Relaxed structures: FeCoPdNi

The amount of Ag in FeCoPdNi was varied, by putting it in place of one Fe atom in cells of 32 and 16 atoms. In each cell the atoms and the lattice relaxed.

FeCoPdNi (Pmmm), spin-polarized, relaxed in MS2 (VASP):
{"group": "Pmmm", "cell": {"a": 3.586, "b": 3.621, "c": 3.692}, "sites": [["Co", "1f", 0.5, 0.5, 0], ["Fe", "1a", 0, 0, 0], ["Ni", "1d", 0.5, 0, 0.5], ["Pd", "1g", 0, 0.5, 0.5]]}

Ag substituting for Fe in FeCoPdNi (Pmmm), 12.5% Ag, spin-polarized, relaxed in PBEsol (VASP):
{"group": "Fmmm", "cell": {"a": 7.398, "b": 14.289, "c": 14.456}, "sites": [["Ag", "4a", 0, 0, 0], ["Co", "16m", 0, 0.1263, 0.3748], ["Co", "16m", 0, 0.1271, 0.1307], ["Fe", "4b", 0, 0, 0.5], ["Fe", "8c", 0, 0.25, 0.25], ["Fe", "8h", 0, 0.2488, 0], ["Fe", "8i", 0, 0, 0.2494], ["Ni", "16k", 0.25, 0.1261, 0.25], ["Ni", "16o", 0.24, 0.1266, 0.5], ["Pd", "16j", 0.25, 0.25, 0.125], ["Pd", "16n", 0.2443, 0, 0.3724]]}

Ag substituting for Fe in FeCoPdNi (Pmmm), 25% Ag, spin-polarized, relaxed in PBEsol (VASP):
{"group": "Immm", "cell": {"a": 7.159, "b": 7.286, "c": 7.431}, "sites": [["Ag", "2a", 0, 0, 0], ["Co", "8n", 0.247, 0.2395, 0.5], ["Fe", "2b", 0, 0.5, 0.5], ["Fe", "2c", 0, 0, 0.5], ["Fe", "2d", 0, 0.5, 0], ["Ni", "8m", 0.2485, 0.5, 0.2415], ["Pd", "8l", 0, 0.2551, 0.2547]]}

Ag substituting for Fe in FeCoPdNi (Pmmm), 25% Ag, spin-polarized, relaxed in MS2 (VASP):
{"group": "Immm", "cell": {"a": 7.347, "b": 7.358, "c": 7.373}, "sites": [["Ag", "2a", 0, 0, 0], ["Co", "8n", 0.2418, 0.2497, 0.5], ["Fe", "2b", 0, 0.5, 0.5], ["Fe", "2c", 0, 0, 0.5], ["Fe", "2d", 0, 0.5, 0], ["Ni", "8l", 0, 0.2503, 0.2555], ["Pd", "8m", 0.244, 0.5, 0.2442]]}
